Relaxed structures: CaGa3Al

Hydrostatic pressure was applied to CaGa3Al. The atoms and the lattice relaxed at each pressure.

CaGa3Al (I4mm), relaxed in r2SCAN+D4:
{"group": "I4mm", "cell": {"a": 4.322, "c": 10.665}, "sites": [["Al", "2a", 0, 0, 0.377], ["Ca", "2a", 0, 0, 0.0011], ["Ga", "2a", 0, 0, 0.6085], ["Ga", "4b", 0, 0.5, 0.2439]]}

CaGa3Al (I4mm), at 2 GPa, relaxed in r2SCAN:
{"group": "I4mm", "cell": {"a": 4.295, "c": 10.617}, "sites": [["Al", "2a", 0, 0, 0.3773], ["Ca", "2a", 0, 0, 0.0009], ["Ga", "2a", 0, 0, 0.6084], ["Ga", "4b", 0, 0.5, 0.2439]]}

CaGa3Al (I4mm), at 2 GPa, relaxed in PBEsol:
{"group": "I4mm", "cell": {"a": 4.27, "c": 10.589}, "sites": [["Al", "2a", 0, 0, 0.378], ["Ca", "2a", 0, 0, 0.0004], ["Ga", "2a", 0, 0, 0.6085], ["Ga", "4b", 0, 0.5, 0.2438]]}

CaGa3Al (I4mm), at 2 GPa, relaxed in r2SCAN+D4:
{"group": "I4mm", "cell": {"a": 4.275, "c": 10.579}, "sites": [["Al", "2a", 0, 0, 0.3776], ["Ca", "2a", 0, 0, 0.0007], ["Ga", "2a", 0, 0, 0.6084], ["Ga", "4b", 0, 0.5, 0.2439]]}

CaGa3Al (I4mm), at 4 GPa, relaxed in r2SCAN:
{"group": "I4mm", "cell": {"a": 4.252, "c": 10.541}, "sites": [["Al", "2a", 0, 0, 0.3778], ["Ca", "2a", 0, 0, 0.0005], ["Ga", "2a", 0, 0, 0.6083], ["Ga", "4b", 0, 0.5, 0.244]]}

CaGa3Al (I4mm), at 4 GPa, relaxed in PBEsol:
{"group": "I4mm", "cell": {"a": 4.225, "c": 10.515}, "sites": [["Al", "2a", 0, 0, 0.3785], ["Ca", "2a", 0, 0, 0.0001], ["Ga", "2a", 0, 0, 0.6083], ["Ga", "4b", 0, 0.5, 0.2438]]}

CaGa3Al (I4mm), at 4 GPa, relaxed in r2SCAN+D4:
{"group": "I4mm", "cell": {"a": 4.232, "c": 10.508}, "sites": [["Al", "2a", 0, 0, 0.378], ["Ca", "2a", 0, 0, 0.0003], ["Ga", "2a", 0, 0, 0.6082], ["Ga", "4b", 0, 0.5, 0.244]]}

CaGa3Al (I4mm), at 8 GPa, relaxed in r2SCAN:
{"group": "I4mm", "cell": {"a": 4.179, "c": 10.412}, "sites": [["Al", "2a", 0, 0, 0.3786], ["Ca", "2a", 0, 0, 0], ["Ga", "2a", 0, 0, 0.608], ["Ga", "4b", 0, 0.5, 0.244]]}

CaGa3Al (I4mm), at 8 GPa, relaxed in PBEsol:
{"group": "I4mm", "cell": {"a": 4.149, "c": 10.391}, "sites": [["Al", "2a", 0, 0, 0.3793], ["Ca", "2a", 0, 0, 0.9997], ["Ga", "2a", 0, 0, 0.6078], ["Ga", "4b", 0, 0.5, 0.2438]]}

CaGa3Al (I4mm), at 8 GPa, relaxed in r2SCAN+D4:
{"group": "I4mm", "cell": {"a": 4.16, "c": 10.386}, "sites": [["Al", "2a", 0, 0, 0.3788], ["Ca", "2a", 0, 0, 0.9998], ["Ga", "2a", 0, 0, 0.6079], ["Ga", "4b", 0, 0.5, 0.244]]}
